Relaxed structures: TaTe2

In TaTe2, every Ta atom was replaced by Ti, V, Nb or Pt. Each began in the structure of TaTe2, and the atoms and the lattice relaxed within its symmetry.

TaTe2 (P-3m1), relaxed in rVV10 (our DFT code):
{"group": "P-3m1", "cell": {"a": 3.752, "c": 6.929}, "sites": [["Ta", "1a", 0, 0, 0], ["Te", "2d", "1/3", "2/3", 0.2637]]}

TaTe2 (P-3m1), relaxed in vdW-DF2 (VASP):
{"group": "P-3m1", "cell": {"a": 3.899, "c": 7.223}, "sites": [["Ta", "1a", 0, 0, 0], ["Te", "2d", "1/3", "2/3", 0.2502]]}

TaTe2 (P-3m1), relaxed in vdW-DF-C09 (SIESTA):
{"group": "P-3m1", "cell": {"a": 3.677, "c": 6.758}, "sites": [["Ta", "1a", 0, 0, 0], ["Te", "2d", "1/3", "2/3", 0.2703]]}

TiTe2 (P-3m1), relaxed in rVV10 (our DFT code):
{"group": "P-3m1", "cell": {"a": 3.827, "c": 6.616}, "sites": [["Te", "2d", "1/3", "2/3", 0.2601], ["Ti", "1a", 0, 0, 0]]}

TiTe2 (P-3m1), relaxed in vdW-DF2 (VASP):
{"group": "P-3m1", "cell": {"a": 3.966, "c": 6.925}, "sites": [["Te", "2d", "1/3", "2/3", 0.2467], ["Ti", "1a", 0, 0, 0]]}

VTe2 (P-3m1), spin-polarized, relaxed in vdW-DF2 (VASP):
{"group": "P-3m1", "cell": {"a": 3.881, "c": 6.866}, "sites": [["Te", "2d", "1/3", "2/3", 0.2452], ["V", "1a", 0, 0, 0]]}

NbTe2 (P-3m1), relaxed in rVV10 (our DFT code):
{"group": "P-3m1", "cell": {"a": 3.742, "c": 6.912}, "sites": [["Nb", "1a", 0, 0, 0], ["Te", "2d", "1/3", "2/3", 0.2668]]}

PtTe2 (P-3m1), relaxed in rVV10 (our DFT code):
{"group": "P-3m1", "cell": {"a": 4.123, "c": 5.415}, "sites": [["Pt", "1a", 0, 0, 0], ["Te", "2d", "1/3", "2/3", 0.2576]]}

PtTe2 (P-3m1), relaxed in vdW-DF2 (VASP):
{"group": "P-3m1", "cell": {"a": 4.188, "c": 5.901}, "sites": [["Pt", "1a", 0, 0, 0], ["Te", "2d", "1/3", "2/3", 0.2443]]}

PtTe2 (P-3m1), relaxed in HSE06+D3(BJ) (our DFT code):
{"group": "P-3m1", "cell": {"a": 4.006, "c": 4.98}, "sites": [["Pt", "1a", 0, 0, 0], ["Te", "2d", "1/3", "2/3", 0.2669]]}

PtTe2 (P-3m1), relaxed in vdW-DF-C09 (SIESTA):
{"group": "P-3m1", "cell": {"a": 4.069, "c": 5.235}, "sites": [["Pt", "1a", 0, 0, 0], ["Te", "2d", "1/3", "2/3", 0.2653]]}

TiTe2 (P-3m1), held on the lattice of TaTe2, relaxed in rVV10 (our DFT code):
{"group": "P-3m1", "cell": {"a": 3.752, "c": 6.929}, "sites": [["Te", "2d", "1/3", "2/3", 0.2549], ["Ti", "1a", 0, 0, 0]]}

TiTe2 (P-3m1), held on the lattice of TaTe2, relaxed in LDA (VASP):
{"group": "P-3m1", "cell": {"a": 3.624, "c": 6.664}, "sites": [["Te", "2d", "1/3", "2/3", 0.2621], ["Ti", "1a", 0, 0, 0]]}

TiTe2 (P-3m1), held on the lattice of TaTe2, relaxed in vdW-DF2 (VASP):
{"group": "P-3m1", "cell": {"a": 3.898, "c": 7.225}, "sites": [["Te", "2d", "1/3", "2/3", 0.2417], ["Ti", "1a", 0, 0, 0]]}

TiTe2 (P-3m1), held on the lattice of TaTe2, relaxed in r2SCAN+D3(BJ) (VASP):
{"group": "P-3m1", "cell": {"a": 3.698, "c": 6.88}, "sites": [["Te", "2d", "1/3", "2/3", 0.2529], ["Ti", "1a", 0, 0, 0]]}

TiTe2 (P-3m1), held on the lattice of TaTe2, relaxed in HSE06+D3(BJ) (our DFT code):
{"group": "P-3m1", "cell": {"a": 3.598, "c": 6.527}, "sites": [["Te", "2d", "1/3", "2/3", 0.2672], ["Ti", "1a", 0, 0, 0]]}
